Relaxed structures: Sr2Ir2GaGe

In Sr2Ir2GaGe, every Ge atom was replaced by Si or Sn. Each began in the structure of Sr2Ir2GaGe, and the atoms and the lattice relaxed within its symmetry.

Sr2Ir2GaGe (P4mm), relaxed in vdW-DF3-opt1 (Quantum ESPRESSO):
{"group": "P4mm", "cell": {"a": 4.277, "c": 7.378}, "sites": [["Ga", "1a", 0, 0, 0.4989], ["Ge", "1b", 0.5, 0.5, 0.8586], ["Ir", "2c", 0, 0.5, 0.6842], ["Sr", "1a", 0, 0, 0.9994], ["Sr", "1b", 0.5, 0.5, 0.3618]]}

Sr2Ir2GaGe (P4mm), relaxed in LDA (SIESTA):
{"group": "P4mm", "cell": {"a": 4.241, "c": 7.253}, "sites": [["Ga", "1a", 0, 0, 0.4951], ["Ge", "1b", 0.5, 0.5, 0.8637], ["Ir", "2c", 0, 0.5, 0.6837], ["Sr", "1a", 0, 0, 0.0005], ["Sr", "1b", 0.5, 0.5, 0.3604]]}

Sr2Ir2GaSi (P4mm), relaxed in vdW-DF3-opt1 (Quantum ESPRESSO):
{"group": "P4mm", "cell": {"a": 4.231, "c": 7.475}, "sites": [["Ga", "1a", 0, 0, 0.5004], ["Ir", "2c", 0, 0.5, 0.6893], ["Si", "1b", 0.5, 0.5, 0.8419], ["Sr", "1a", 0, 0, 0.004], ["Sr", "1b", 0.5, 0.5, 0.3622]]}

Sr2Ir2GaSn (P4mm), relaxed in PBEsol (our DFT code):
{"group": "P4mm", "cell": {"a": 4.399, "c": 7.456}, "sites": [["Ga", "1a", 0, 0, 0.5068], ["Ir", "2c", 0, 0.5, 0.6726], ["Sn", "1b", 0.5, 0.5, 0.8724], ["Sr", "1a", 0, 0, 0.9948], ["Sr", "1b", 0.5, 0.5, 0.3679]]}

Sr2Ir2GaSn (P4mm), relaxed in vdW-DF3-opt1 (Quantum ESPRESSO):
{"group": "P4mm", "cell": {"a": 4.416, "c": 7.365}, "sites": [["Ga", "1a", 0, 0, 0.5022], ["Ir", "2c", 0, 0.5, 0.6725], ["Sn", "1b", 0.5, 0.5, 0.8762], ["Sr", "1a", 0, 0, 0.9965], ["Sr", "1b", 0.5, 0.5, 0.3672]]}

Sr2Ir2GaSn (P4mm), relaxed in LDA (SIESTA):
{"group": "P4mm", "cell": {"a": 4.373, "c": 7.266}, "sites": [["Ga", "1a", 0, 0, 0.499], ["Ir", "2c", 0, 0.5, 0.672], ["Sn", "1b", 0.5, 0.5, 0.8801], ["Sr", "1a", 0, 0, 0.9972], ["Sr", "1b", 0.5, 0.5, 0.3668]]}

Sr2Ir2GaSi (P4mm), held on the lattice of Sr2Ir2GaGe, relaxed in r2SCAN (our DFT code):
{"group": "P4mm", "cell": {"a": 4.299, "c": 7.58}, "sites": [["Ga", "1a", 0, 0, 0.5082], ["Ir", "2c", 0, 0.5, 0.6894], ["Si", "1b", 0.5, 0.5, 0.8339], ["Sr", "1a", 0, 0, 0.9986], ["Sr", "1b", 0.5, 0.5, 0.3676]]}

Sr2Ir2GaSi (P4mm), held on the lattice of Sr2Ir2GaGe, relaxed in PBEsol (our DFT code):
{"group": "P4mm", "cell": {"a": 4.261, "c": 7.491}, "sites": [["Ga", "1a", 0, 0, 0.5045], ["Ir", "2c", 0, 0.5, 0.6894], ["Si", "1b", 0.5, 0.5, 0.8378], ["Sr", "1a", 0, 0, 0.0013], ["Sr", "1b", 0.5, 0.5, 0.3648]]}

Sr2Ir2GaSi (P4mm), held on the lattice of Sr2Ir2GaGe, relaxed in vdW-DF3-opt1 (Quantum ESPRESSO):
{"group": "P4mm", "cell": {"a": 4.277, "c": 7.378}, "sites": [["Ga", "1a", 0, 0, 0.4999], ["Ir", "2c", 0, 0.5, 0.6895], ["Si", "1b", 0.5, 0.5, 0.8423], ["Sr", "1a", 0, 0, 0.0039], ["Sr", "1b", 0.5, 0.5, 0.3621]]}

Sr2Ir2GaSi (P4mm), held on the lattice of Sr2Ir2GaGe, relaxed in LDA (SIESTA):
{"group": "P4mm", "cell": {"a": 4.241, "c": 7.253}, "sites": [["Ga", "1a", 0, 0, 0.4964], ["Ir", "2c", 0, 0.5, 0.6896], ["Si", "1b", 0.5, 0.5, 0.8458], ["Sr", "1a", 0, 0, 0.0051], ["Sr", "1b", 0.5, 0.5, 0.3607]]}
